Computed properties of Li2ZnSnSe4 (I-4)

This crystal was derived from Cu2ZnSnSe4 (I-4) by replacing Cu by Li.

Method
VASP relaxed the cell in PBE, with PBE PAW potentials (Li_sv, Zn, Se, Sn_d), a 520 eV cutoff, Gaussian smearing of 0.02 eV. A copy was also relaxed with the machine-learned potential MACE-MPA-0.

Computing times, on virtual CPUs of a shared server
Method | k-points | One run
PBE (VASP) | 6×6×6 | 3.7 min on 2 CPUs
MACE-MPA-0 | n/a | under 1 s on 1 CPU
One run is the wall time to compute the 8-atom cell from scratch, at fixed geometry with those k-points, plus any analysis of its bands, orbitals and charges, which differs between methods.

Structure
The crystal is tetragonal (I-4). Its primitive cell in fractional coordinates:
a, b, c = 7.106, 7.106, 7.106 Å; α, β, γ = 130.27°, 130.27°, 72.98°
Li 0.25 0.75 0.5
Li 0 0 0
Zn 0.75 0.25 0.5
Se 0.6244 0.6148 0.4987
Se 0.116 0.1256 0.5013
Se 0.8744 0.3756 0.9904
Se 0.3852 0.884 0.0096
Sn 0.5 0.5 0

Li has 4 Se at 2.55 to 2.59 Å; Zn has 4 Se at 2.49 Å; Sn has 4 Se at 2.58 Å.

Properties
Property | Method and value
Band gap (eV) | PBE gives 1.48
Formation energy (eV/atom) | PBE gives −0.823, MACE-MPA-0 gives −0.830
Volume per atom (Å³) | PBE gives 25.50, MACE-MPA-0 gives 25.57
Bulk modulus (GPa) | MACE-MPA-0 gives 30
Harmonic-mean electron mass (m_e) | PBE gives 0.255
Harmonic-mean hole mass (m_e) | PBE gives 0.43
Highest TO phonon at Γ (cm⁻¹) | MACE-MPA-0 gives 335

In PBE the gap is direct; the valence edge is mainly Se p; the conduction edge is mainly Se p and Sn s.

Stability
At 0 K, local-orbital PBE in the program CP2K finds no imaginary vibration at the zone centre.